Tetragonal TaTiCo6 from first principles

This crystal was modelled from TaCo3 (R-3m) by relaxing it anew from a structure of space group I4/mmm, then making a 1 + 1 superlattice of Ta and Ti (001) planes.

The geometry is from PBEsol (GPAW, 650 eV cutoff) under symmetry constraints. Single-point runs followed with LDA (VASP). Values from the machine-learned potential MACE-MPA-0 follow a separate relaxation.

Computing times, on virtual CPUs of a shared Intel Xeon server
Method | k-points | One run
PBEsol (GPAW) | 10×10×10 | 23 min on 8 CPUs
LDA (VASP) | 10×10×10 | not given
r2SCAN (VASP) | 10×10×10 | not given
MGGAC (VASP) | 10×10×10 | not given
MACE-MPA-0 | n/a | under 1 s on 1 CPU
PBEsol+DMFT (w2dynamics) | 10×10×10 | not given
One run is the wall time to compute the 8-atom cell from scratch, at fixed geometry with those k-points, plus any analysis of its bands, orbitals and charges, which differs between methods. DMFT's k-points and times are for primitive cells, which can have fewer atoms, and one run covers its bands and all the iterations of its loop.

The density of states is a broadened average over interpolated bands, and can be 20% or more from the value at the Fermi level itself. The spins were started parallel, and another order may lie lower.

data_TaTiCo6
_symmetry_space_group_name_H-M 'I4mm'
_symmetry_Int_Tables_number 107
_cell_length_a 3.583
_cell_length_b 3.583
_cell_length_c 14.337
_cell_angle_alpha 90
_cell_angle_beta 90
_cell_angle_gamma 90
loop_
_atom_site_label
_atom_site_fract_x
_atom_site_fract_y
_atom_site_fract_z
Co1 0 0.5 0.0021
Co2 0 0.5 0.2481
Co3 0 0 0.3746
Co4 0 0 0.6255
Ti1 0 0 0.1231
Ta1 0 0 0.8766

At 0 K, MACE-MPA-0 finds no imaginary vibration in a supercell of 32 atoms.

Property | PBEsol | MACE-MPA-0 | LDA
Formation energy (eV/atom) | −0.232 | −0.203 | n/a
Spin moment per atom (μB) | 0.49 | n/a | 0.10
Volume per atom (Å³) | 11.50 | 12.06 | n/a
Bulk modulus (GPa) | n/a | 196 | n/a
Density of states within 0.4 eV of E_F (states/eV per atom) | 1.26 | n/a | 1.38

It has no band gap in PBEsol, and the states at the Fermi level are mainly Co d. In VASP, PBEsol gives a spin moment per atom of 0.43 μB. Dynamical mean-field theory (PBEsol+DMFT in w2dynamics; U = 7.3 eV and J = 0.88 eV on Co d; U = 3.7 eV and J = 0.57 eV on Ti d) describes the paramagnet at 600 K. Such results depend on U and J. The paramagnet is a Fermi liquid. It has a mass enhancement of 1.6 and no large unscreened d moment.